Relaxed structures: PdIn

In PdIn, one In atom in 16 was replaced by Fe or Ag. All runs used one cell of 32 atoms, in which the atoms and the lattice relaxed.

Fe substituting for In in PdIn (Pm-3m), 1 in 16, spin-polarized, relaxed in PBEsol:
{"group": "Fm-3m", "cell": {"a": 12.932}, "sites": [["Fe", "4a", 0, 0, 0], ["In", "4b", 0, 0, 0.5], ["In", "8c", 0.25, 0.25, 0.25], ["In", "24d", 0, 0.25, 0.25], ["In", "24e", 0, 0, 0.2474], ["Pd", "32f", 0.1223, 0.1223, 0.1223], ["Pd", "32f", 0.1251, 0.1251, 0.3749]]}

Fe substituting for In in PdIn (Pm-3m), 1 in 16, spin-polarized, relaxed in r2SCAN:
{"group": "Fm-3m", "cell": {"a": 13.017}, "sites": [["Fe", "4a", 0, 0, 0], ["In", "4b", 0, 0, 0.5], ["In", "8c", 0.25, 0.25, 0.25], ["In", "24d", 0, 0.25, 0.25], ["In", "24e", 0, 0, 0.2475], ["Pd", "32f", 0.1223, 0.1223, 0.1223], ["Pd", "32f", 0.1251, 0.1251, 0.3749]]}

Ag substituting for In in PdIn (Pm-3m), 1 in 16, relaxed in PBEsol:
{"group": "Fm-3m", "cell": {"a": 12.96}, "sites": [["Ag", "4a", 0, 0, 0], ["In", "4b", 0, 0, 0.5], ["In", "8c", 0.25, 0.25, 0.25], ["In", "24d", 0, 0.25, 0.25], ["In", "24e", 0, 0, 0.2437], ["Pd", "32f", 0.1238, 0.1238, 0.3762], ["Pd", "32f", 0.1278, 0.1278, 0.1278]]}

Ag substituting for In in PdIn (Pm-3m), 1 in 16, relaxed in r2SCAN:
{"group": "Fm-3m", "cell": {"a": 13.044}, "sites": [["Ag", "4a", 0, 0, 0], ["In", "4b", 0, 0, 0.5], ["In", "8c", 0.25, 0.25, 0.25], ["In", "24d", 0, 0.25, 0.25], ["In", "24e", 0, 0, 0.2438], ["Pd", "32f", 0.1238, 0.1238, 0.3762], ["Pd", "32f", 0.128, 0.128, 0.128]]}
